LaIrAuGa2 (P4/nmm)

The starting structure is a calculated one from the Open Quantum Materials Database.

How was it computed?
VASP relaxed the cell in r2SCAN, with PBE PAW potentials (Ga_d, La, Ir, Au), a 450 eV cutoff, Gaussian smearing of 0.1 eV. That geometry also served for the hybrid HSE06 (VASP). A copy was also relaxed with PBEsol (GPAW) and the machine-learned potential MACE-MPA-0.

Computing times, on virtual CPUs of a shared Intel Xeon server
Method | k-points | One run
r2SCAN (VASP) | 7×7×3 | not given
r2SCAN (GPAW) | 7×7×3 | 8.2 min on 8 CPUs
PBEsol (GPAW) | 7×7×3 | 3.4 min on 2 CPUs
OFR2 (VASP) | 7×7×3 | not given
v2-sregTM (VASP) | 7×7×3 | not given
HSE06 (VASP) | 8×8×4 | not given
MACE-MPA-0 | n/a | under 1 s on 1 CPU
One run is the wall time to compute the 10-atom cell from scratch, at fixed geometry with those k-points, plus any analysis of its bands, orbitals and charges, which differs between methods. HSE06 (VASP) takes its exact exchange from every second k-point along each axis.

HSE06 tends to make a metal's bands too wide and its moments too large, so a GGA is often nearer to measurement. The density of states is a broadened average over interpolated bands, and can be 20% or more from the value at the Fermi level itself.

Where are the atoms?
The crystal is tetragonal (P4/nmm). Its primitive cell in extended XYZ format, in Å:
10
Lattice="4.347 0 0 0 4.347 0 0 0 10.5501" pbc="T T T"
Ga 0 0 5.275
Ga 2.174 2.174 5.275
Ga 2.174 0 9.072
Ga 0 2.174 1.478
La 2.174 0 2.775
La 0 2.174 7.775
Ir 2.174 0 6.607
Ir 0 2.174 3.943
Au 0 0 0
Au 2.174 2.174 0

What does the calculation predict?
Property | r2SCAN | HSE06 | PBEsol | MACE-MPA-0
Formation energy (eV/atom) | −0.784 | n/a | −0.690 | −0.706
Volume per atom (Å³) | 19.94 | n/a | 19.63 | 20.50
Bulk modulus (GPa) | n/a | n/a | n/a | 92
Density of states at E_F (states/eV per atom) | 0.65 | 0.53 | 0.69 | n/a
Highest phonon at Γ (cm⁻¹) | n/a | n/a | 233 | 212

It has no band gap in r2SCAN. It has none in HSE06 either.

What is known of its stability?
At 0 K, PBEsol finds no imaginary vibration at the zone centre.